Crystal record: CdAuAlS4 (R3m)

CdAuAlS4 was modelled from ZnAuGaO4 (R3m; itself made from InGaZnO4 by substitution) by replacing Ga by In, then replacing In by Al, then replacing Zn by Cd, then replacing O by S.

Structure relaxed by PBEsol in the program VASP. Relaxed separately: the machine-learned potential MACE-MPA-0.

Computing times, on virtual CPUs of a shared server
Method | k-points | One run
PBEsol (VASP) | 11×11×11 | 2.9 min on 2 CPUs
MACE-MPA-0 | n/a | under 1 s on 1 CPU
One run is the wall time to compute the 7-atom cell from scratch, at fixed geometry with those k-points, plus any analysis of its bands, orbitals and charges, which differs between methods.

A machine-learned potential finds that this structure, once disturbed, distorts and gains at least 75 meV per atom. The density of states is a broadened average over interpolated bands, and can be 20% or more from the value at the Fermi level itself. The formation energy's elemental references include the S8 molecule.

The crystal is trigonal, R3m (No. 160, hexagonal axes), with a = 3.962 Å, c = 32.146 Å. Its sites are S 3a (0, 0, 0.6971), 3a (0, 0, 0.2924), 3a (0, 0, 0.8857), 3a (0, 0, 0.1402); Cd 3a (0, 0, 0.7748); Al 3a (0, 0, 0.2142); Au 3a (0, 0, 0.9955).

Formation energy (eV/atom): PBEsol gives −0.374, MACE-MPA-0 gives −0.380
Volume per atom (Å³): PBEsol gives 20.81, MACE-MPA-0 gives 21.82
Density of states at E_F (states/eV per atom): PBEsol gives 0.44

It has no band gap in PBEsol, and the states at the Fermi level are mainly S p and Au d.

At 0 K, MACE-MPA-0 finds almost no stiffness against one strain.